Crystal record: Mg2HgO3 (I4/mmm)

Mg2HgO3 was modelled from Mg2ZnO3 (I4/mmm; itself made from MgO by substitution) by replacing Zn by Hg.

Structure relaxed by PBEsol in the program VASP. Relaxed separately: the machine-learned potential PET-OMAD-S.

Computing times, on virtual CPUs of a shared Intel Xeon server
Method | k-points | One run
PBEsol (VASP) | 12×12×12 | 85 s on 1 CPU
r2SCAN (VASP) | 12×12×12 | 4 min on 2 CPUs
TASK (VASP) | 12×12×12 | 6.8 min on 1 CPU
HSE06 (VASP) | 12×12×12 | 56 min on 16 CPUs
PET-OMAD-S | n/a | under 1 s on 1 CPU
One run is the wall time to compute the 6-atom cell from scratch, at fixed geometry with those k-points, plus any analysis of its bands, orbitals and charges, which differs between methods. HSE06 (VASP) takes its exact exchange from every second k-point along each axis.

A machine-learned potential finds that this structure, once disturbed, distorts and gains at least 65 meV per atom. The density of states is a broadened average over interpolated bands, and can be 20% or more from the value at the Fermi level itself.

The crystal is tetragonal (I4/mmm). Its primitive cell in extended XYZ format, in Å:
6
Lattice="0 -3.1918 0 -3.1918 0 0 1.5959 -1.5959 -6.7729" pbc="T T T"
O 0 -3.192 -2.408
O -1.596 -1.596 -4.365
O -1.596 -1.596 0
Mg -1.596 -1.596 -2.321
Mg 0 -3.192 -4.452
Hg 0 0 0

Property | PBEsol | PET-OMAD-S
Formation energy (eV/atom) | −1.781 | n/a
Volume per atom (Å³) | 11.50 | 11.44
Bulk modulus (GPa) | 144 | 140
Density of states at E_F (states/eV per atom) | 0.05 | n/a
Shear modulus (GPa) | 51 | 49
Debye temperature from elasticity (K) | 394 | 386
Highest phonon at Γ (cm⁻¹) | 537 | 539

It has no band gap in PBEsol, and the states at the Fermi level are mainly O p and Hg d.

At 0 K, PBEsol finds no imaginary vibration at the zone centre, though PET-OMAD-S finds it unstable, with imaginary vibration at the zone centre (down to 43i cm⁻¹).